Crystal record: TaPdGe (P4/nmm)

TaPdGe was modelled from VPdGe (P4/nmm; itself made from PdNiGe by substitution) by replacing V by Ta.

We optimised the atoms and lattice with plane-wave r2SCAN in VASP, keeping the symmetry. For comparison we relaxed it with PBE (VASP) and the machine-learned potential PET-OMAD-S.

Computing times, on virtual CPUs of a shared server
Method | k-points | One run
r2SCAN (VASP) | 11×11×6 | not given
r2SCAN (GPAW) | 11×11×6 | 1.9 min on 8 CPUs
PBE (VASP) | 11×11×6 | not given
rSCAN (VASP) | 11×11×6 | not given
PET-OMAD-S | n/a | under 1 s on 1 CPU
One run is the wall time to compute the 6-atom cell from scratch, at fixed geometry with those k-points, plus any analysis of its bands, orbitals and charges, which differs between methods.

A machine-learned potential finds that this structure, once disturbed, distorts and gains at least 58 meV per atom. The density of states is a broadened average over interpolated bands, and can be 20% or more from the value at the Fermi level itself.

The crystal is tetragonal (P4/nmm). Its primitive cell in POSCAR format:
TaPdGe
1.0
3.874 0 0
0 3.874 0
0 0 6.7424
Ta Ge Pd
2 2 2
Direct
0.5 0.5 0
0 0 0
0.5 0 0.3059
0 0.5 0.6941
0.5 0 0.6851
0 0.5 0.3149

Formation energy (eV/atom): r2SCAN gives −0.199, PBE gives −0.204, PET-OMAD-S gives −0.289
Volume per atom (Å³): r2SCAN gives 16.87, PBE gives 17.22, PET-OMAD-S gives 16.43
Density of states at E_F (states/eV per atom): r2SCAN gives 0.62, PBE gives 0.67

It has no band gap in r2SCAN, and the states at the Fermi level are mainly Ta d and Pd d.

At 0 K, PET-OMAD-S finds it unstable against strain.